Relaxed structures: InGaAlSb3

In InGaAlSb3, every Sb atom was replaced by N, P or As. Each began in the structure of InGaAlSb3, and the atoms and the lattice relaxed within its symmetry.

InGaAlSb3 (P3m1), relaxed in PBE (VASP):
{"group": "P3m1", "cell": {"a": 4.499, "c": 11.031}, "sites": [["Al", "1b", "1/3", "2/3", 0.3272], ["Ga", "1a", 0, 0, 0.005], ["In", "1c", "2/3", "1/3", 0.6689], ["Sb", "1a", 0, 0, 0.2501], ["Sb", "1b", "1/3", "2/3", 0.5711], ["Sb", "1c", "2/3", "1/3", 0.9277]]}

InGaAlSb3 (P3m1), relaxed in PBE+D2 (ABINIT):
{"group": "P3m1", "cell": {"a": 4.401, "c": 10.816}, "sites": [["Al", "1b", "1/3", "2/3", 0.3262], ["Ga", "1a", 0, 0, 0.0048], ["In", "1c", "2/3", "1/3", 0.6703], ["Sb", "1a", 0, 0, 0.2499], ["Sb", "1b", "1/3", "2/3", 0.5697], ["Sb", "1c", "2/3", "1/3", 0.929]]}

InGaAlSb3 (P3m1), relaxed in r2SCAN+D3(BJ) (VASP):
{"group": "P3m1", "cell": {"a": 4.425, "c": 10.853}, "sites": [["Al", "1b", "1/3", "2/3", 0.327], ["Ga", "1a", 0, 0, 0.0052], ["In", "1c", "2/3", "1/3", 0.669], ["Sb", "1a", 0, 0, 0.2496], ["Sb", "1b", "1/3", "2/3", 0.5713], ["Sb", "1c", "2/3", "1/3", 0.928]]}

InGaAlN3 (P3m1), relaxed in PBE (VASP):
{"group": "P3m1", "cell": {"a": 3.292, "c": 8.16}, "sites": [["Al", "1b", "1/3", "2/3", 0.3259], ["Ga", "1a", 0, 0, 0.0132], ["In", "1c", "2/3", "1/3", 0.6663], ["N", "1a", 0, 0, 0.2553], ["N", "1b", "1/3", "2/3", 0.5551], ["N", "1c", "2/3", "1/3", 0.9341]]}

InGaAlN3 (P3m1), relaxed in LDA (CP2K):
{"group": "P3m1", "cell": {"a": 3.24, "c": 8.038}, "sites": [["Al", "1b", "1/3", "2/3", 0.3256], ["Ga", "1a", 0, 0, 0.013], ["In", "1c", "2/3", "1/3", 0.6672], ["N", "1a", 0, 0, 0.2549], ["N", "1b", "1/3", "2/3", 0.5549], ["N", "1c", "2/3", "1/3", 0.9343]]}

InGaAlP3 (P3m1), relaxed in PBE (VASP):
{"group": "P3m1", "cell": {"a": 3.995, "c": 9.827}, "sites": [["Al", "1b", "1/3", "2/3", 0.3265], ["Ga", "1a", 0, 0, 0.0074], ["In", "1c", "2/3", "1/3", 0.6681], ["P", "1a", 0, 0, 0.251], ["P", "1b", "1/3", "2/3", 0.5674], ["P", "1c", "2/3", "1/3", 0.9295]]}

InGaAlP3 (P3m1), relaxed in LDA (CP2K):
{"group": "P3m1", "cell": {"a": 3.925, "c": 9.659}, "sites": [["Al", "1b", "1/3", "2/3", 0.3262], ["Ga", "1a", 0, 0, 0.0068], ["In", "1c", "2/3", "1/3", 0.669], ["P", "1a", 0, 0, 0.2503], ["P", "1b", "1/3", "2/3", 0.5678], ["P", "1c", "2/3", "1/3", 0.9298]]}

InGaAlAs3 (P3m1), relaxed in PBE (VASP):
{"group": "P3m1", "cell": {"a": 4.164, "c": 10.217}, "sites": [["Al", "1b", "1/3", "2/3", 0.3268], ["As", "1a", 0, 0, 0.2513], ["As", "1b", "1/3", "2/3", 0.5683], ["As", "1c", "2/3", "1/3", 0.9288], ["Ga", "1a", 0, 0, 0.0069], ["In", "1c", "2/3", "1/3", 0.6679]]}

InGaAlAs3 (P3m1), relaxed in PBE+D2 (ABINIT):
{"group": "P3m1", "cell": {"a": 4.074, "c": 10.038}, "sites": [["Al", "1b", "1/3", "2/3", 0.3261], ["As", "1a", 0, 0, 0.251], ["As", "1b", "1/3", "2/3", 0.5673], ["As", "1c", "2/3", "1/3", 0.9295], ["Ga", "1a", 0, 0, 0.0066], ["In", "1c", "2/3", "1/3", 0.6695]]}

InGaAlAs3 (P3m1), relaxed in r2SCAN+D3(BJ) (VASP):
{"group": "P3m1", "cell": {"a": 4.091, "c": 10.056}, "sites": [["Al", "1b", "1/3", "2/3", 0.3263], ["As", "1a", 0, 0, 0.2508], ["As", "1b", "1/3", "2/3", 0.5679], ["As", "1c", "2/3", "1/3", 0.9293], ["Ga", "1a", 0, 0, 0.0071], ["In", "1c", "2/3", "1/3", 0.6685]]}

InGaAlAs3 (P3m1), held on the lattice of InGaAlSb3, relaxed in PBE (VASP):
{"group": "P3m1", "cell": {"a": 4.5, "c": 11.031}, "sites": [["Al", "1b", "1/3", "2/3", 0.3299], ["As", "1a", 0, 0, 0.2524], ["As", "1b", "1/3", "2/3", 0.5692], ["As", "1c", "2/3", "1/3", 0.9268], ["Ga", "1a", 0, 0, 0.0079], ["In", "1c", "2/3", "1/3", 0.6639]]}

InGaAlAs3 (P3m1), held on the lattice of InGaAlSb3, relaxed in LDA (CP2K):
{"group": "P3m1", "cell": {"a": 4.392, "c": 10.761}, "sites": [["Al", "1b", "1/3", "2/3", 0.329], ["As", "1a", 0, 0, 0.251], ["As", "1b", "1/3", "2/3", 0.5705], ["As", "1c", "2/3", "1/3", 0.9271], ["Ga", "1a", 0, 0, 0.0072], ["In", "1c", "2/3", "1/3", 0.6654]]}
